Relaxed structures: BaSrSe2O6

A uniaxial stress strained BaSrSe2O6 along [1-100]. Positive strain is tensile. Indices refer to the conventional cell of the ordered crystal (R-3). The atoms and the rest of the lattice relaxed, so that the only stress is the imposed one.

BaSrSe2O6 (R-3), +0.5% uniaxial strain along [1-100], relaxed in r2SCAN:
{"group": "P-1", "cell": {"a": 5.856, "b": 5.883, "c": 6.905, "alpha": 64.84, "beta": 64.96, "gamma": 60.15}, "sites": [["Ba", "1a", 0, 0, 0], ["O", "2i", 0.0328, 0.7191, 0.7422], ["O", "2i", 0.2811, 0.4922, 0.2574], ["O", "2i", 0.4916, 0.9688, 0.258], ["Se", "2i", 0.2078, 0.2081, 0.3753], ["Sr", "1h", 0.5, 0.5, 0.5]]}

BaSrSe2O6 (R-3), +0.5% uniaxial strain along [1-100], relaxed in PBEsol:
{"group": "P-1", "cell": {"a": 5.84, "b": 5.867, "c": 6.82, "alpha": 64.56, "beta": 64.69, "gamma": 60.15}, "sites": [["Ba", "1a", 0, 0, 0], ["O", "2i", 0.0332, 0.7287, 0.7383], ["O", "2i", 0.2715, 0.4984, 0.2612], ["O", "2i", 0.4979, 0.9683, 0.2619], ["Se", "2i", 0.2055, 0.2057, 0.3826], ["Sr", "1h", 0.5, 0.5, 0.5]]}

BaSrSe2O6 (R-3), +1% uniaxial strain along [1-100], relaxed in r2SCAN:
{"group": "P-1", "cell": {"a": 5.85, "b": 5.903, "c": 6.887, "alpha": 64.72, "beta": 64.98, "gamma": 60.3}, "sites": [["Ba", "1a", 0, 0, 0], ["O", "2i", 0.0336, 0.7196, 0.7419], ["O", "2i", 0.2807, 0.4913, 0.2573], ["O", "2i", 0.4902, 0.9696, 0.2585], ["Se", "2i", 0.2072, 0.2078, 0.3759], ["Sr", "1h", 0.5, 0.5, 0.5]]}

BaSrSe2O6 (R-3), +1% uniaxial strain along [1-100], relaxed in PBEsol:
{"group": "P-1", "cell": {"a": 5.833, "b": 5.887, "c": 6.804, "alpha": 64.45, "beta": 64.71, "gamma": 60.31}, "sites": [["Ba", "1a", 0, 0, 0], ["O", "2i", 0.0341, 0.7291, 0.738], ["O", "2i", 0.2714, 0.4974, 0.261], ["O", "2i", 0.4966, 0.9691, 0.2623], ["Se", "2i", 0.205, 0.2054, 0.3831], ["Sr", "1h", 0.5, 0.5, 0.5]]}

BaSrSe2O6 (R-3), +1.5% uniaxial strain along [1-100], relaxed in r2SCAN:
{"group": "P-1", "cell": {"a": 5.843, "b": 5.924, "c": 6.869, "alpha": 64.62, "beta": 65.0, "gamma": 60.45}, "sites": [["Ba", "1a", 0, 0, 0], ["O", "2i", 0.0345, 0.7201, 0.7417], ["O", "2i", 0.2804, 0.4904, 0.2572], ["O", "2i", 0.4888, 0.9704, 0.259], ["Se", "2i", 0.2067, 0.2075, 0.3765], ["Sr", "1h", 0.5, 0.5, 0.5]]}

BaSrSe2O6 (R-3), +1.5% uniaxial strain along [1-100], relaxed in PBEsol:
{"group": "P-1", "cell": {"a": 5.826, "b": 5.907, "c": 6.789, "alpha": 64.34, "beta": 64.73, "gamma": 60.46}, "sites": [["Ba", "1a", 0, 0, 0], ["O", "2i", 0.0349, 0.7294, 0.7378], ["O", "2i", 0.2714, 0.4965, 0.2608], ["O", "2i", 0.4952, 0.9698, 0.2626], ["Se", "2i", 0.2046, 0.2051, 0.3835], ["Sr", "1h", 0.5, 0.5, 0.5]]}

BaSrSe2O6 (R-3), +1.5% uniaxial strain along [1-100], other dimensions held, relaxed in r2SCAN:
{"group": "P-1", "cell": {"a": 5.862, "b": 5.929, "c": 6.93, "alpha": 64.88, "beta": 64.98, "gamma": 60.37}, "sites": [["Ba", "1a", 0, 0, 0], ["O", "2i", 0.033, 0.721, 0.741], ["O", "2i", 0.2807, 0.4897, 0.2583], ["O", "2i", 0.4897, 0.9695, 0.2599], ["Se", "2i", 0.2072, 0.2076, 0.376], ["Sr", "1h", 0.5, 0.5, 0.5]]}

BaSrSe2O6 (R-3), +1.5% uniaxial strain along [1-100], other dimensions held, relaxed in PBEsol:
{"group": "P-1", "cell": {"a": 5.847, "b": 5.913, "c": 6.843, "alpha": 64.61, "beta": 64.71, "gamma": 60.37}, "sites": [["Ba", "1a", 0, 0, 0], ["O", "2i", 0.0335, 0.7303, 0.7372], ["O", "2i", 0.2715, 0.4959, 0.2618], ["O", "2i", 0.4961, 0.9689, 0.2634], ["Se", "2i", 0.2052, 0.2053, 0.3828], ["Sr", "1h", 0.5, 0.5, 0.5]]}
